Relaxed structures: MgZnO2

The crystal structure of MgZnO2 was changed from P4/mmm to P3m1 or R-3m. The composition was held, and the atoms and the lattice relaxed within each structure's symmetry.

MgZnO2 (R-3m), relaxed in PBEsol+D3(BJ) (SIESTA):
{"group": "R-3m", "cell": {"a": 2.987, "c": 14.517}, "sites": [["Mg", "3a", 0, 0, 0], ["O", "6c", 0, 0, 0.2518], ["Zn", "3b", 0, 0, 0.5]]}
